Computed properties of TaCl3Br (C2/m)

The starting structure is a calculated one from the Open Quantum Materials Database.

How was it computed?
Our DFT code relaxed the cell in r2SCAN+D3(BJ), with our DFT code's soft PAW datasets, plane waves to 500 eV, Gaussian smearing of 0.02 eV. That geometry also served for G0W0@HSE06 (VASP). A copy was also relaxed with rVV10 (our DFT code).

Computing times, on virtual CPUs of a shared AMD EPYC server
Method | k-points | One run
r2SCAN+D3(BJ) (our DFT code) | 5×5×5 | 67 s on 1 CPU
r2SCAN+D3(BJ) (VASP) | 5×5×5 | not given
rVV10 (our DFT code) | 5×5×5 | 59 s on 1 CPU
SCAN (VASP) | 5×5×5 | not given
TASK (VASP) | 5×5×5 | not given
HSE06+D3(BJ) (our DFT code) | 3×3×3 | 56 s on 1 CPU
M06-SX (VASP) | 3×3×3 | not given
G0W0@HSE06 (VASP) | 2×2×2 | not given
evGW0@r2SCAN (VASP) | 2×2×2 | not given
One run is the wall time to compute the 10-atom cell from scratch, at fixed geometry with those k-points, plus any analysis of its bands, orbitals and charges, which differs between methods. Semilocal runs correct the energies, forces and stresses of HSE06+D3(BJ) (our DFT code) and M06-SX (VASP) for a coarse k-mesh, and a single run's time leaves them out.

The G0W0@HSE06 gap is rough, as its basis and k-mesh aren't fully converged. The formation energy's elemental references include the Br2 molecule.

What does the calculation predict?
Property | r2SCAN+D3(BJ) | G0W0@HSE06 | rVV10
Band gap (eV) | 1.39 | 3.00 | 1.05
Formation energy (eV/atom) | −1.529 | n/a | −1.446
Volume per atom (Å³) | 25.92 | n/a | 25.81
Bulk modulus (GPa) | 17 | n/a | 21
Harmonic-mean electron mass (m_e) | 2.179 | n/a | 1.988
Shear modulus (GPa) | 9 | n/a | 10

In r2SCAN+D3(BJ) the gap is nearly direct; the valence edge is mainly Ta d; the conduction edge is mainly Ta d. The self-consistent evGW0@r2SCAN in the program VASP gives a band gap of 2.91 eV. Local-orbital LDA in the program SIESTA disagrees on the volume per atom, giving 23.15 Å³.

What is known of its stability?
At 0 K, rVV10 finds no imaginary vibration at the zone centre.

Where are the atoms?
Monoclinic, C2/m (No. 12), with a = 12.176 Å, b = 6.859 Å, c = 8.215 Å, β = 130.9°
Cl 4i (0.6784, 0, 0.155), 8j (0.0237, 0.243, 0.302)
Br 4i (0.2232, 0, 0.193)
Ta 4g (0, 0.220, 0)